Computed properties of TiNb3S6Se2 (R-3m)

This crystal was modelled from TiSn3S6Se2 (R-3m; itself made from SnS2 by substitution) by replacing Sn by Nb.

Method
r2SCAN: meta-GGA DFT (VASP), gave the structure
PBEsol: plane-wave DFT (GPAW), relaxed for itself
PET-OMAD-S: machine-learned potential, relaxed for itself

Computing times, on virtual CPUs of a shared Intel Xeon server
Method | k-points | One run
r2SCAN (VASP) | 6×6×6 | not given
PBEsol (GPAW) | 6×6×6 | 3.9 min on 2 CPUs
HSE06 (VASP) | 6×6×6 | not given
PET-OMAD-S | n/a | under 1 s on 1 CPU
One run is the wall time to compute the 12-atom cell from scratch, at fixed geometry with those k-points, plus any analysis of its bands, orbitals and charges, which differs between methods. HSE06 (VASP) takes its exact exchange from every second k-point along each axis.

The formation energy's elemental references include the S8 molecule. Optical values are for the mean permittivity over polarisations, from direct transitions, broadened by 0.1 eV or more, and lack excitons, local fields and phonons. They have a k-mesh of their own (8×8×8), which can leave them a few per cent off. Free electrons have Gaussian fillings of 0.2 eV here, and an assumed damping of 0.1 eV. In tests on known metals, the reflectance of orange or red light was typically 5 points off, but up to 30 in coloured ones such as copper and gold. In tests on known crystals, the index and extinction at 193 nm were typically 0.1 off, and at times 0.6.

Structure
The crystal is trigonal (R-3m). Its primitive cell in extended XYZ format, in Å:
12
Lattice="3.5123 2.0278 5.7534 -3.5123 2.0278 5.7534 0 -4.0557 5.7534" pbc="T T T"
S 0 1.985 10.064
S 1.719 -0.993 10.064
S -1.719 -0.993 10.064
S 0 -1.985 7.196
S -1.719 0.993 7.196
S 1.719 0.993 7.196
Ti 0 0 8.63
Se 0 0 13.132
Se 0 0 4.128
Nb 0 2.028 5.753
Nb 1.756 -1.014 5.753
Nb -1.756 -1.014 5.753

Stability
At 0 K, PET-OMAD-S finds no imaginary vibration at the zone centre.

Properties
Property | r2SCAN | PBEsol | PET-OMAD-S
Formation energy (eV/atom) | −1.185 | −1.079 | −1.069
Volume per atom (Å³) | 20.49 | 19.22 | 19.09
Reflectance at 589 nm (%) | 29.3 | 30.0 | n/a
Refractive index at 589 nm | 2.24 | 2.20 | n/a
Extinction coefficient at 193 nm | 1.93 | 1.92 | n/a
Bulk modulus (GPa) | n/a | n/a | 59

It has no band gap in r2SCAN, and the states at the Fermi level are mainly Nb d and Ti d. It has none in HSE06 either.